Monoclinic Na4LiInO4 from first principles

This crystal was built from Li5AuO4 (C2/m) by replacing Au by In, then replacing 80% of the Li by Na in an ordered pattern.

How was it computed?
The geometry is from r2SCAN (500 eV cutoff) under symmetry constraints. Values from the hybrid HSE06 and PBEsol follow a separate relaxation.

Computing times, on virtual CPUs of a shared AMD EPYC server
Method | k-points | One run
r2SCAN | 6×6×6 | 84 s on 1 CPU
PBEsol | 6×6×6 | 50 s on 1 CPU
r2SCAN+D3(BJ)-ATM | 6×6×6 | 1.9 min on 2 CPUs
DD-r2SCANH+SOC | 4×4×3 | 5.8 min on 4 CPUs
HSE06 | 4×4×4 | 2.2 min on 1 CPU
One run is the wall time to compute the 10-atom cell from scratch, at fixed geometry with those k-points, plus any analysis of its bands, orbitals and charges, which differs between methods. One run of DD-r2SCANH+SOC leaves out the run for its permittivity. Semilocal runs correct the energies, forces and stresses of HSE06 for a coarse k-mesh, and a single run's time leaves them out.

The HSE06 k-mesh is coarse, which can put its gap about 0.05 eV off.

Where are the atoms?
data_Na4LiInO4
_symmetry_space_group_name_H-M 'C2'
_symmetry_Int_Tables_number 5
_cell_length_a 5.4
_cell_length_b 10.555
_cell_length_c 5.237
_cell_angle_alpha 90
_cell_angle_beta 105.89
_cell_angle_gamma 90
loop_
_atom_site_label
_atom_site_fract_x
_atom_site_fract_y
_atom_site_fract_z
Na1 0 0 0
Na2 0 0.2863 0
Li1 0 0.7215 0
Na3 0 0.1955 0.5
Na4 0 0.7974 0.5
O1 0.2347 0.3584 0.7329
O2 0.3022 0.141 0.2307
In1 0 0.5005 0.5

What does the calculation predict?
Property | Method and value
Band gap (eV) | r2SCAN gives 1.39, HSE06 gives 2.23, PBEsol gives 0.99
Formation energy (eV/atom) | r2SCAN gives −1.517, HSE06 gives −1.360, PBEsol gives −1.382
Volume per atom (Å³) | r2SCAN gives 14.35, HSE06 gives 14.43, PBEsol gives 14.44
Mean static permittivity | r2SCAN gives 7.7
Bulk modulus (GPa) | PBEsol gives 53

In r2SCAN the gap is indirect; the valence edge is mainly O p. The hybrid DD-r2SCANH+SOC in a DFT program disagrees on the band gap, giving 3.53 eV.

What is known of its stability?
At 0 K, r2SCAN finds no imaginary vibration at the zone centre, though HSE06 finds almost no stiffness against one strain. Its r2SCAN energy of mixing from Li5InO4 and Na5InO4 in the C2/m structure is +31 meV/atom.